Relaxed structures: MgSnF6

In MgSnF6, one Sn atom in 4 was replaced by Si, Sb or Bi. All runs used one cell of 32 atoms, in which the atoms and the lattice relaxed.

Si substituting for Sn in MgSnF6 (R-3), 1 in 4, relaxed in HSE06:
{"group": "R-3", "cell": {"a": 10.698, "c": 13.408}, "sites": [["F", "18f", 0.0126, 0.2221, 0.2388], ["F", "18f", 0.0149, 0.2897, 0.7351], ["F", "18f", 0.0336, 0.166, 0.9144], ["F", "18f", 0.0656, 0.9157, 0.4266], ["Mg", "3a", 0, 0, 0], ["Mg", "9e", 0, 0.5, 0], ["Si", "3b", 0, 0, 0.5], ["Sn", "9d", 0, 0.5, 0.5]]}

Si substituting for Sn in MgSnF6 (R-3), 1 in 4, relaxed in PBEsol:
{"group": "R-3", "cell": {"a": 10.539, "c": 13.474}, "sites": [["F", "18f", 0.0104, 0.2089, 0.2416], ["F", "18f", 0.0129, 0.3011, 0.7371], ["F", "18f", 0.0253, 0.1657, 0.9147], ["F", "18f", 0.055, 0.9036, 0.4266], ["Mg", "3a", 0, 0, 0], ["Mg", "9e", 0, 0.5, 0], ["Si", "3b", 0, 0, 0.5], ["Sn", "9d", 0, 0.5, 0.5]]}

Si substituting for Sn in MgSnF6 (R-3), 1 in 4, relaxed in r2SCAN:
{"group": "R-3", "cell": {"a": 10.272, "c": 13.518}, "sites": [["F", "18f", 0.007, 0.197, 0.2451], ["F", "18f", 0.0096, 0.3103, 0.7408], ["F", "18f", 0.0184, 0.1654, 0.9149], ["F", "18f", 0.0424, 0.8906, 0.4271], ["Mg", "3a", 0, 0, 0], ["Mg", "9e", 0, 0.5, 0], ["Si", "3b", 0, 0, 0.5], ["Sn", "9d", 0, 0.5, 0.5]]}

Sb substituting for Sn in MgSnF6 (R-3), 1 in 4, spin-polarized, relaxed in HSE06:
{"group": "R-3", "cell": {"a": 10.904, "c": 13.75}, "sites": [["F", "18f", 0.0026, 0.7164, 0.2456], ["F", "18f", 0.0041, 0.787, 0.7481], ["F", "18f", 0.041, 0.8731, 0.4149], ["F", "18f", 0.0534, 0.168, 0.9166], ["Mg", "3a", 0, 0, 0], ["Mg", "9e", 0, 0.5, 0], ["Sb", "3b", 0, 0, 0.5], ["Sn", "9d", 0, 0.5, 0.5]]}

Sb substituting for Sn in MgSnF6 (R-3), 1 in 4, spin-polarized, relaxed in PBEsol:
{"group": "R-3", "cell": {"a": 10.679, "c": 13.793}, "sites": [["F", "18f", 0.0023, 0.7037, 0.2468], ["F", "18f", 0.0026, 0.7988, 0.7488], ["F", "18f", 0.0292, 0.8609, 0.4147], ["F", "18f", 0.039, 0.1676, 0.9168], ["Mg", "3a", 0, 0, 0], ["Mg", "9e", 0, 0.5, 0], ["Sb", "3b", 0, 0, 0.5], ["Sn", "9d", 0, 0.5, 0.5]]}

Sb substituting for Sn in MgSnF6 (R-3), 1 in 4, spin-polarized, relaxed in r2SCAN:
{"group": "R-3", "cell": {"a": 10.409, "c": 13.819}, "sites": [["F", "18f", 0.0017, 0.8067, 0.7495], ["F", "18f", 0.0022, 0.6953, 0.2473], ["F", "18f", 0.0212, 0.8527, 0.4146], ["F", "18f", 0.03, 0.1674, 0.9167], ["Mg", "3a", 0, 0, 0], ["Mg", "9e", 0, 0.5, 0], ["Sb", "3b", 0, 0, 0.5], ["Sn", "9d", 0, 0.5, 0.5]]}

Bi substituting for Sn in MgSnF6 (R-3), 1 in 4, spin-polarized, relaxed in HSE06:
{"group": "R-3", "cell": {"a": 10.928, "c": 13.811}, "sites": [["Bi", "3b", 0, 0, 0.5], ["F", "18f", 0.0068, 0.7189, 0.2411], ["F", "18f", 0.0077, 0.7888, 0.7453], ["F", "18f", 0.0336, 0.862, 0.4117], ["F", "18f", 0.0592, 0.1684, 0.917], ["Mg", "3a", 0, 0, 0], ["Mg", "9e", 0, 0.5, 0], ["Sn", "9d", 0, 0.5, 0.5]]}

Bi substituting for Sn in MgSnF6 (R-3), 1 in 4, spin-polarized, relaxed in PBEsol:
{"group": "R-3", "cell": {"a": 10.681, "c": 13.883}, "sites": [["Bi", "3b", 0, 0, 0.5], ["F", "18f", 0.0049, 0.8007, 0.7475], ["F", "18f", 0.0056, 0.7048, 0.2435], ["F", "18f", 0.0219, 0.8498, 0.4111], ["F", "18f", 0.0419, 0.168, 0.9172], ["Mg", "3a", 0, 0, 0], ["Mg", "9e", 0, 0.5, 0], ["Sn", "9d", 0, 0.5, 0.5]]}

Bi substituting for Sn in MgSnF6 (R-3), 1 in 4, spin-polarized, relaxed in r2SCAN:
{"group": "R-3", "cell": {"a": 10.402, "c": 13.927}, "sites": [["Bi", "3b", 0, 0, 0.5], ["F", "18f", 0.0034, 0.8081, 0.7487], ["F", "18f", 0.0055, 0.6966, 0.2442], ["F", "18f", 0.014, 0.8418, 0.4107], ["F", "18f", 0.0327, 0.1679, 0.9172], ["Mg", "3a", 0, 0, 0], ["Mg", "9e", 0, 0.5, 0], ["Sn", "9d", 0, 0.5, 0.5]]}
